Crystal record: Zr3TiN2 (Amm2)

The starting structure is that of Zr2N (P4_2/mnm), with 1/4 of the Zr replaced by Ti in one ordered arrangement.

PBE: plane-wave DFT, gave the structure
PET-MAD-S 1.6: machine-learned potential, relaxed for itself
r2SCAN: meta-GGA DFT, relaxed for itself

Computing times, on virtual CPUs of a shared Intel Xeon (Granite Rapids) server
Method | k-points | One run
PBE | 11×7×7 | 87 s on 1 CPU
r2SCAN | 11×7×7 | 58 s on 1 CPU
PET-MAD-S 1.6 | n/a | under 1 s on 1 CPU
One run is the wall time to compute the 6-atom cell from scratch, at fixed geometry with those k-points, plus any analysis of its bands, orbitals and charges, which differs between methods.

The density of states is a broadened average over interpolated bands, and can be 20% or more from the value at the Fermi level itself.

Property | PBE | PET-MAD-S 1.6 | r2SCAN
Formation energy (eV/atom) | −1.231 | −1.406 | −1.373
Volume per atom (Å³) | 15.24 | 15.15 | 15.16
Bulk modulus (GPa) | 179 | n/a | n/a
Density of states at E_F (states/eV per atom) | 0.52 | n/a | 0.46
Shear modulus (GPa) | 93 | n/a | n/a
Highest phonon at Γ (cm⁻¹) | 540 | 543 | n/a

It has no band gap in PBE, and the states at the Fermi level are mainly Zr d and Ti d.

At 0 K, PBE finds no imaginary vibration at the zone centre, though PET-MAD-S 1.6 finds a vibration that is very soft or unstable.

The crystal is orthorhombic, Amm2 (No. 38), with a = 3.241 Å, b = 7.678 Å, c = 7.350 Å. Its sites are N 2a (0, 0, 0.011), 2b (1/2, 0, 0.484); Ti 2a (0, 0, 0.300); Zr 2a (0, 0, 0.702), 4e (1/2, 0.206, 0.002).